Relaxed structures: CaScB4

Films of CaScB4 with (11-20) faces were cut to different thicknesses. Each has the bulk's composition, and bare surfaces. The in-plane lattice was held at the bulk's, and all atoms relaxed.

The (11-20) surface of CaScB4 (P6/mmm), 4.8 Å film, relaxed in r2SCAN:
18
Lattice="7.5494 0 0 0 5.5231 0 0 0 16.1712" pbc="T T F"
Ca 0 2.762 6.17
Sc 3.775 2.762 6.466
B 2.035 0.831 6.756
B 5.515 0.831 6.756
B 2.035 4.692 6.756
B 5.515 4.692 6.756
Ca 0 0 8.086
Sc 3.775 0 8.086
B 2.016 1.905 8.086
B 5.534 1.905 8.086
B 2.016 3.618 8.086
B 5.534 3.618 8.086
B 2.035 0.831 9.415
B 5.515 0.831 9.415
B 2.035 4.692 9.415
B 5.515 4.692 9.415
Sc 3.775 2.762 9.705
Ca 0 2.762 10.001

The (11-20) surface of CaScB4 (P6/mmm), 4.8 Å film, relaxed in PBEsol:
18
Lattice="7.4701 0 0 0 5.4896 0 0 0 16.1712" pbc="T T F"
Ca 0 2.745 6.201
Sc 3.735 2.745 6.494
B 2.011 0.828 6.754
B 5.459 0.828 6.754
B 2.011 4.661 6.754
B 5.459 4.661 6.754
Ca 0 0 8.086
Sc 3.735 0 8.086
B 1.999 1.892 8.086
B 5.471 1.892 8.086
B 1.999 3.598 8.086
B 5.471 3.598 8.086
B 2.011 0.828 9.417
B 5.459 0.828 9.417
B 2.011 4.661 9.417
B 5.459 4.661 9.417
Sc 3.735 2.745 9.677
Ca 0 2.745 9.97

The (11-20) surface of CaScB4 (P6/mmm), 6.3 Å film, relaxed in r2SCAN:
24
Lattice="7.5494 0 0 0 5.5231 0 0 0 17.7567" pbc="T T F"
Ca 0 2.762 6.171
Sc 3.775 2.762 6.522
B 2.009 0.781 6.743
B 5.541 0.781 6.743
B 2.009 4.742 6.743
B 5.541 4.742 6.743
B 2.027 1.884 8.013
B 5.522 1.884 8.013
B 2.027 3.639 8.013
B 5.522 3.639 8.013
Ca 0 0 8.14
Sc 3.775 0 8.182
Ca 0 2.762 9.617
Sc 3.775 2.762 9.574
B 2.027 0.877 9.744
B 5.522 0.877 9.744
B 2.027 4.646 9.744
B 5.522 4.646 9.744
B 2.009 1.981 11.014
B 5.541 1.981 11.014
B 2.009 3.542 11.014
B 5.541 3.542 11.014
Sc 3.775 0 11.235
Ca 0 0 11.586

The (11-20) surface of CaScB4 (P6/mmm), 6.3 Å film, relaxed in PBEsol:
24
Lattice="7.4701 0 0 0 5.4896 0 0 0 17.7567" pbc="T T F"
Ca 0 2.745 6.203
Sc 3.735 2.745 6.545
B 1.991 0.785 6.749
B 5.479 0.785 6.749
B 1.991 4.705 6.749
B 5.479 4.705 6.749
B 2.007 1.869 8.042
B 5.463 1.869 8.042
B 2.007 3.621 8.042
B 5.463 3.621 8.042
Ca 0 0 8.135
Sc 3.735 0 8.177
Ca 0 2.745 9.622
Sc 3.735 2.745 9.58
B 2.007 0.876 9.714
B 5.463 0.876 9.714
B 2.007 4.614 9.714
B 5.463 4.614 9.714
B 1.991 1.96 11.007
B 5.479 1.96 11.007
B 1.991 3.53 11.007
B 5.479 3.53 11.007
Sc 3.735 0 11.212
Ca 0 0 11.554

The (11-20) surface of CaScB4 (P6/mmm), 7.9 Å film, relaxed in r2SCAN:
30
Lattice="7.5494 0 0 0 5.5231 0 0 0 19.3423" pbc="T T F"
Ca 0 2.762 6.12
Sc 3.775 2.762 6.466
B 2.049 0.797 6.722
B 5.501 0.797 6.722
B 2.049 4.726 6.722
B 5.501 4.726 6.722
Ca 0 0 8.043
B 2.032 1.871 8.058
B 5.517 1.871 8.058
B 2.032 3.652 8.058
B 5.517 3.652 8.058
Sc 3.775 0 8.163
B 2.034 0.91 9.671
B 5.515 0.91 9.671
Ca 0 2.762 9.671
Sc 3.775 2.762 9.671
B 2.034 4.613 9.671
B 5.515 4.613 9.671
Sc 3.775 0 11.18
Ca 0 0 11.299
B 2.032 1.871 11.284
B 5.517 1.871 11.284
B 2.032 3.652 11.284
B 5.517 3.652 11.284
B 2.049 0.797 12.62
B 5.501 0.797 12.62
B 2.049 4.726 12.62
B 5.501 4.726 12.62
Sc 3.775 2.762 12.876
Ca 0 2.762 13.222

The (11-20) surface of CaScB4 (P6/mmm), 7.9 Å film, relaxed in PBEsol:
30
Lattice="7.4701 0 0 0 5.4896 0 0 0 19.3423" pbc="T T F"
Ca 0 2.745 6.157
Sc 3.735 2.745 6.497
B 2.026 0.799 6.732
B 5.444 0.799 6.732
B 2.026 4.691 6.732
B 5.444 4.691 6.732
Ca 0 0 8.051
B 2.017 1.858 8.076
B 5.453 1.858 8.076
B 2.017 3.632 8.076
B 5.453 3.632 8.076
Sc 3.735 0 8.166
B 2.01 0.903 9.671
B 5.46 0.903 9.671
Ca 0 2.745 9.671
Sc 3.735 2.745 9.671
B 2.01 4.586 9.671
B 5.46 4.586 9.671
Sc 3.735 0 11.176
Ca 0 0 11.291
B 2.017 1.858 11.266
B 5.453 1.858 11.266
B 2.017 3.632 11.266
B 5.453 3.632 11.266
B 2.026 0.799 12.61
B 5.444 0.799 12.61
B 2.026 4.691 12.61
B 5.444 4.691 12.61
Sc 3.735 2.745 12.846
Ca 0 2.745 13.186

The (11-20) surface of CaScB4 (P6/mmm), 9.5 Å film, relaxed in r2SCAN:
36
Lattice="7.5494 0 0 0 5.5231 0 0 0 20.9279" pbc="T T F"
Ca 0 2.762 6.106
Sc 3.775 2.762 6.49
B 2.04 0.791 6.724
B 5.51 0.791 6.724
B 2.04 4.732 6.724
B 5.51 4.732 6.724
B 2.044 1.869 8.048
B 5.506 1.869 8.048
B 2.044 3.654 8.048
B 5.506 3.654 8.048
Ca 0 0 8.051
Sc 3.775 0 8.176
Ca 0 2.762 9.595
Sc 3.775 2.762 9.644
B 2.031 0.901 9.7
B 5.518 0.901 9.7
B 2.031 4.622 9.7
B 5.518 4.622 9.7
B 2.031 1.86 11.228
B 5.518 1.86 11.228
B 2.031 3.663 11.228
B 5.518 3.663 11.228
Ca 0 0 11.333
Sc 3.775 0 11.284
Sc 3.775 2.762 12.752
B 2.044 0.892 12.879
B 5.506 0.892 12.879
Ca 0 2.762 12.877
B 2.044 4.631 12.879
B 5.506 4.631 12.879
B 2.04 1.97 14.204
B 5.51 1.97 14.204
B 2.04 3.553 14.204
B 5.51 3.553 14.204
Sc 3.775 0 14.438
Ca 0 0 14.822

The (11-20) surface of CaScB4 (P6/mmm), 9.5 Å film, relaxed in PBEsol:
36
Lattice="7.4701 0 0 0 5.4896 0 0 0 20.9279" pbc="T T F"
Ca 0 2.745 6.151
Sc 3.735 2.745 6.521
B 2.021 0.794 6.741
B 5.449 0.794 6.741
B 2.021 4.696 6.741
B 5.449 4.696 6.741
Ca 0 0 8.062
B 2.026 1.857 8.075
B 5.444 1.857 8.075
B 2.026 3.632 8.075
B 5.444 3.632 8.075
Sc 3.735 0 8.186
Ca 0 2.745 9.604
B 2.012 0.898 9.7
B 5.458 0.898 9.7
Sc 3.735 2.745 9.654
B 2.012 4.592 9.7
B 5.458 4.592 9.7
B 2.012 1.847 11.228
B 5.458 1.847 11.228
B 2.012 3.643 11.228
B 5.458 3.643 11.228
Ca 0 0 11.324
Sc 3.735 0 11.273
Sc 3.735 2.745 12.741
B 2.026 0.887 12.853
B 5.444 0.887 12.853
Ca 0 2.745 12.866
B 2.026 4.602 12.853
B 5.444 4.602 12.853
B 2.021 1.951 14.187
B 5.449 1.951 14.187
B 2.021 3.538 14.187
B 5.449 3.538 14.187
Sc 3.735 0 14.407
Ca 0 0 14.777
